Relaxed structures: MgCdSe2

The amount of Br in MgCdSe2 was varied, by putting it in place of one Se atom (next to 1 Cd and 3 Mg) in cells of 32 and 8 atoms. In each cell the atoms and the lattice relaxed.

Br substituting for Se (next to 1 Cd and 3 Mg) in MgCdSe2 (P63mc), 6.25% Br, relaxed in PBE (VASP):
{"group": "P3m1", "cell": {"a": 8.7, "c": 14.192}, "sites": [["Br", "1a", 0, 0, 0.6962], ["Cd", "1a", 0, 0, 0.0064], ["Cd", "1a", 0, 0, 0.452], ["Cd", "3d", 0.001, 0.5005, 0.0018], ["Cd", "3d", 0.5032, 0.0065, 0.5018], ["Mg", "1b", "1/3", "2/3", 0.7525], ["Mg", "1c", "2/3", "1/3", 0.2467], ["Mg", "3d", 0.1692, 0.3383, 0.2476], ["Mg", "3d", 0.3511, 0.1756, 0.7561], ["Se", "1a", 0, 0, 0.1978], ["Se", "1b", "1/3", "2/3", 0.9345], ["Se", "1c", "2/3", "1/3", 0.4313], ["Se", "3d", 0.0009, 0.5004, 0.6931], ["Se", "3d", 0.1725, 0.3449, 0.4323], ["Se", "3d", 0.3317, 0.1659, 0.9363], ["Se", "3d", 0.5004, 0.0008, 0.1917]]}

Br substituting for Se (next to 1 Cd and 3 Mg) in MgCdSe2 (P63mc), 25% Br, spin-polarized, relaxed in PBE (VASP):
8
Lattice="4.4954 0 0 -2.2477 3.8931 0 0 0 14.4834" pbc="T T T"
Cd 0 0 0.107
Se 0 0 2.819
Mg 0 2.595 3.518
Se 0 2.595 6.154
Cd 0 0 6.546
Br 0 0 10.254
Mg 2.248 1.298 11.184
Se 2.248 1.298 13.73
